TiV3Ru8Ni4 (I4/mmm)

TiV3Ru8Ni4 was derived from VRu2Ni (P4/mmm) by replacing 25% of the V by Ti in an ordered pattern.

Our DFT code relaxed the cell in r2SCAN, with our DFT code's soft PAW datasets, plane waves to 500 eV, Gaussian smearing of 0.1 eV. A copy was also relaxed with the hybrid HSE06 (our DFT code), PBEsol (our DFT code) and the machine-learned potential PET-OMat-S.

Computing times, on virtual CPUs of a shared AMD EPYC server
Method | k-points | One run
r2SCAN (our DFT code) | 6×6×6 | 82 s on 1 CPU
r2SCAN (VASP) | 6×6×6 | not given
PBEsol (our DFT code) | 6×6×6 | 58 s on 1 CPU
r2SCAN+rVV10 (our DFT code) | 6×6×6 | 53 s on 1 CPU
HSE06 (our DFT code) | 6×6×6 | 60 s on 12 CPUs
PET-OMat-S | n/a | under 1 s on 1 CPU
One run is the wall time to compute the 16-atom cell from scratch, at fixed geometry with those k-points, plus any analysis of its bands, orbitals and charges, which differs between methods.

The properties listed below are for a state with no moment on Ni. HSE06 tends to make a metal's bands too wide and its moments too large, so a GGA is often nearer to measurement. The density of states is a broadened average over interpolated bands, and can be 20% or more from the value at the Fermi level itself.

The crystal is tetragonal (I4/mmm). Its primitive cell in fractional coordinates:
a, b, c = 6.42, 6.42, 6.42 Å; α, β, γ = 108.23°, 108.23°, 111.97°
Ti 0 0 0
V 0 0.5 0.5
V 0.5 0 0.5
V 0.5 0.5 0
Ni 0.7504 0.2496 0
Ni 0.7504 0.7504 0.5008
Ni 0.2496 0.2496 0.4992
Ni 0.2496 0.7504 0
Ru 0.4921 0.7454 0.7466
Ru 0.5079 0.2546 0.2534
Ru 0.9988 0.7454 0.2534
Ru 0.0012 0.2546 0.7466
Ru 0.7454 0.9988 0.2534
Ru 0.7454 0.4921 0.7466
Ru 0.2546 0.0012 0.7466
Ru 0.2546 0.5079 0.2534

Property | r2SCAN | HSE06 | PBEsol | PET-OMat-S
Formation energy (eV/atom) | −0.215 | −0.214 | −0.204 | −0.197
Volume per atom (Å³) | 12.71 | 12.52 | 12.54 | 12.97
Bulk modulus (GPa) | n/a | n/a | 277 | 240
Density of states within 0.4 eV of E_F (states/eV per atom) | 0.81 | 0.62 | 0.85 | n/a
Shear modulus (GPa) | n/a | n/a | 136 | 117
Debye temperature from elasticity (K) | n/a | n/a | 520 | 485

It has no band gap in r2SCAN. It has none in HSE06 either.

At 0 K, PBEsol finds no imaginary vibration at the zone centre.